Computed properties of MnNi3Al2 (I4/mmm)

MnNi3Al2 was derived from MnNi3Al2 (P4/mmm; itself made from NiAl by substitution) by rearranging the Al and Mn atoms into a pattern of space group I4/mmm.

Method
VASP relaxed the cell in PBEsol, with PBE PAW potentials (Al, Mn_pv, Ni), a 500 eV cutoff, Gaussian smearing of 0.1 eV. That geometry also served for LAK (VASP). A copy was also relaxed with the machine-learned potential MACE-MPA-0.

Computing times, on virtual CPUs of a shared Intel Xeon server
Method | k-points | One run
PBEsol (VASP) | 7×7×7 | 2.7 min on 4 CPUs
LAK (VASP) | 7×7×7 | 11 min on 4 CPUs
MACE-MPA-0 | n/a | under 1 s on 1 CPU
One run is the wall time to compute the 12-atom cell from scratch, at fixed geometry with those k-points, plus any analysis of its bands, orbitals and charges, which differs between methods.

The formation energy's elemental references include antiferromagnetic fcc Mn. The density of states is a broadened average over interpolated bands, and can be 20% or more from the value at the Fermi level itself. The spins were started parallel, and another order may lie lower. The k-mesh alone can make changes of about 3% in the density of states, so its trend here is hardly resolved.

Structure
Tetragonal, I4/mmm (No. 139), with a = 4.042 Å, c = 17.159 Å
Al 2b (0, 0, 1/2), 2a (0, 0, 0), 4e (0, 0, 0.1677)
Mn 4e (0, 0, 0.3329)
Ni 8g (0, 1/2, 0.0829), 4d (0, 1/2, 1/4)

Properties
Formation energy (eV/atom): PBEsol gives −0.479, MACE-MPA-0 gives −0.490
Spin moment per atom (μB): PBEsol gives 0.66, LAK gives 0.90
Volume per atom (Å³): PBEsol gives 11.68, MACE-MPA-0 gives 12.19
Bulk modulus (GPa): MACE-MPA-0 gives 157
Density of states within 0.4 eV of E_F (states/eV per atom): PBEsol gives 0.60, LAK gives 0.52

It has no band gap in PBEsol.

Stability
At 0 K, MACE-MPA-0 finds no imaginary vibration in a supercell of 48 atoms.